Relaxed structures: AlNbO4

The amount of Ir in AlNbO4 was varied, by putting it in place of one Nb atom in cells of 36 and 24 atoms. In each cell the atoms and the lattice relaxed.

Ir substituting for Nb in AlNbO4 (C2/m), 16.7% Ir, spin-polarized, relaxed in HSE06:
36
Lattice="1.9532 -3.776 -6.108 -4.096 1.8907 -6.1298 6.0458 5.6631 0.0196" pbc="T T T"
O 1.593 1.876 -10.418
Al -0.298 -1.888 -10.268
O 0.019 -0.013 -10.024
O 3.933 3.769 -9.876
O 1.959 3.782 -8.381
O 1.961 -0.005 -8.335
O -0.238 1.9 -8.317
O -0.2 -1.891 -8.206
Al 0.12 0.049 -8.082
Al 0.167 3.778 -8.08
O -1.835 0.044 -7.973
O 4.227 1.847 -7.933
Ir 3.875 3.777 -7.845
Nb 3.718 -0.012 -7.714
Nb -2.344 1.897 -7.738
O 0.286 0.052 -6.268
O 0.282 3.767 -6.266
O 6.359 1.851 -6.18
O 3.699 3.786 -6.061
O -2.489 1.901 -5.957
O 3.581 -0.026 -5.942
Nb 0.16 0.008 -4.496
Nb 0.171 3.781 -4.495
Nb 6.197 1.88 -4.39
O -0.355 1.894 -4.288
O 5.694 3.786 -4.321
Al 3.754 -0.01 -4.126
Al 3.78 3.788 -4.14
O 1.953 3.765 -3.952
O 1.919 0.02 -3.896
O 4.133 1.896 -3.936
O 4.118 5.67 -3.912
O -0.01 0.008 -2.21
O 3.862 3.77 -2.18
Al 4.215 5.618 -1.903
O 2.291 1.886 -1.814

Ir substituting for Nb in AlNbO4 (C2/m), 16.7% Ir, spin-polarized, relaxed in PBEsol:
36
Lattice="1.9651 -3.7825 -6.1202 -4.1058 1.8949 -6.1378 6.0671 5.6734 0.0144" pbc="T T T"
O 1.601 1.877 -10.438
Al -0.291 -1.893 -10.287
O 0.017 -0.014 -10.046
O 3.955 3.775 -9.895
O 1.971 -0.003 -8.355
O 1.978 3.792 -8.402
O -0.226 1.904 -8.331
O -0.183 -1.893 -8.215
Al 0.127 0.05 -8.097
Al 0.175 3.788 -8.097
O -1.832 0.042 -7.993
O 4.25 1.855 -7.953
Ir 3.902 3.786 -7.865
Nb -2.343 1.904 -7.758
Nb 3.741 -0.013 -7.742
O 0.292 0.057 -6.282
O 0.29 3.77 -6.281
O 6.388 1.854 -6.2
O 3.713 3.799 -6.059
O 3.597 -0.024 -5.955
O -2.496 1.901 -5.965
Nb 0.16 0.007 -4.497
Nb 0.17 3.788 -4.497
Nb 6.218 1.883 -4.395
O -0.358 1.898 -4.289
O 5.716 3.795 -4.331
Al 3.793 3.797 -4.162
Al 3.77 -0.012 -4.137
O 1.961 3.772 -3.951
O 1.93 0.021 -3.902
O 4.146 1.899 -3.944
O 4.126 5.682 -3.921
O -0.009 0.007 -2.218
O 3.883 3.777 -2.187
Al 4.232 5.627 -1.911
O 2.308 1.889 -1.825

Ir substituting for Nb in AlNbO4 (C2/m), 16.7% Ir, spin-polarized, relaxed in r2SCAN:
36
Lattice="1.9643 -3.7814 -6.1302 -4.1003 1.8943 -6.1466 6.0608 5.6716 0.0132" pbc="T T T"
O 1.602 1.877 -10.456
Al -0.289 -1.892 -10.298
O 0.019 -0.013 -10.057
O 3.957 3.774 -9.912
O 1.969 -0.003 -8.366
O 1.969 3.791 -8.414
O -0.222 1.904 -8.348
O -0.181 -1.893 -8.233
Al 0.13 0.051 -8.114
Al 0.175 3.786 -8.113
O -1.824 0.046 -8.003
O 4.252 1.851 -7.965
Ir 3.894 3.784 -7.867
Nb -2.345 1.903 -7.757
Nb 3.733 -0.013 -7.741
O 0.294 0.057 -6.3
O 0.29 3.77 -6.299
O 6.382 1.853 -6.218
O 3.704 3.798 -6.068
O 3.594 -0.027 -5.956
O -2.493 1.902 -5.964
Nb 0.167 0.008 -4.517
Nb 0.177 3.786 -4.516
Nb 6.219 1.883 -4.413
O -0.358 1.898 -4.299
O 5.708 3.793 -4.343
Al 3.792 3.795 -4.16
Al 3.767 -0.011 -4.14
O 4.141 1.899 -3.952
O 1.965 3.77 -3.965
O 1.932 0.022 -3.911
O 4.123 5.68 -3.927
O -0.012 0.007 -2.218
O 3.882 3.776 -2.194
Al 4.229 5.625 -1.917
O 2.305 1.888 -1.825

Ir substituting for Nb in AlNbO4 (C2/m), 25% Ir, spin-polarized, relaxed in HSE06:
24
Lattice="-6.0431 1.8908 -0.0274 1.9437 3.7814 -6.0846 1.9418 -3.7881 -6.0893" pbc="T T T"
Nb 2.089 -0.006 -10.479
Al -0.31 1.903 -10.232
O 0.024 -0.003 -10.014
O -2.125 1.886 -9.869
O 1.944 -0.027 -8.344
O -0.213 1.894 -8.191
Al 0.151 -0.057 -8.045
O -1.831 -0.042 -7.962
O -1.846 3.817 -7.929
Ir -2.18 1.88 -7.84
O 0.266 -0.047 -6.245
O 0.296 3.821 -6.18
O -2.359 1.876 -6.058
O -2.514 -1.885 -5.936
Nb 0.156 -0.003 -4.48
O -0.361 -1.888 -4.275
O -0.368 1.884 -4.329
Al -2.281 1.873 -4.151
O -4.107 1.894 -3.967
O -1.941 -0.004 -3.924
O -0.02 0.015 -2.217
O -2.2 1.884 -2.198
Al -1.848 0.043 -1.925
Nb -4.311 1.899 -1.624

Ir substituting for Nb in AlNbO4 (C2/m), 25% Ir, spin-polarized, relaxed in PBEsol:
24
Lattice="-6.0617 1.8951 -0.0206 1.9564 3.7892 -6.0996 1.955 -3.7959 -6.104" pbc="T T T"
Nb 2.104 -0.007 -10.499
Al -0.298 1.907 -10.255
O 0.031 -0.001 -10.031
O -2.12 1.888 -9.889
O 1.967 -0.027 -8.364
O -0.193 1.897 -8.204
Al 0.162 -0.057 -8.063
O -1.823 -0.037 -7.98
O -1.843 3.82 -7.951
Ir -2.172 1.884 -7.859
O 0.278 -0.047 -6.262
O 0.302 3.83 -6.2
O -2.365 1.881 -6.051
O -2.516 -1.891 -5.945
Nb 0.155 -0.001 -4.482
O -0.359 -1.89 -4.279
O -0.367 1.887 -4.334
Al -2.287 1.877 -4.17
O -4.118 1.901 -3.96
O -1.953 -0.006 -3.929
O -0.02 0.017 -2.223
O -2.201 1.889 -2.201
Al -1.852 0.044 -1.93
Nb -4.318 1.903 -1.632

Ir substituting for Nb in AlNbO4 (C2/m), 25% Ir, spin-polarized, relaxed in r2SCAN:
24
Lattice="-6.0577 1.894 -0.0204 1.9556 3.7877 -6.1072 1.9535 -3.7949 -6.1123" pbc="T T T"
Nb 2.109 -0.007 -10.521
Al -0.299 1.906 -10.263
O 0.029 -0.002 -10.044
O -2.114 1.888 -9.9
O 1.957 -0.028 -8.375
O -0.192 1.897 -8.219
Al 0.161 -0.06 -8.077
O -1.817 -0.042 -7.989
O -1.835 3.823 -7.956
Ir -2.174 1.882 -7.857
O 0.277 -0.049 -6.278
O 0.303 3.829 -6.213
O -2.367 1.879 -6.058
O -2.517 -1.889 -5.943
Nb 0.162 -0.002 -4.5
O -0.361 -1.89 -4.287
O -0.368 1.887 -4.343
Al -2.283 1.876 -4.165
O -4.11 1.898 -3.971
O -1.951 -0.005 -3.933
O -0.024 0.016 -2.225
O -2.195 1.887 -2.206
Al -1.85 0.045 -1.934
Nb -4.323 1.902 -1.621
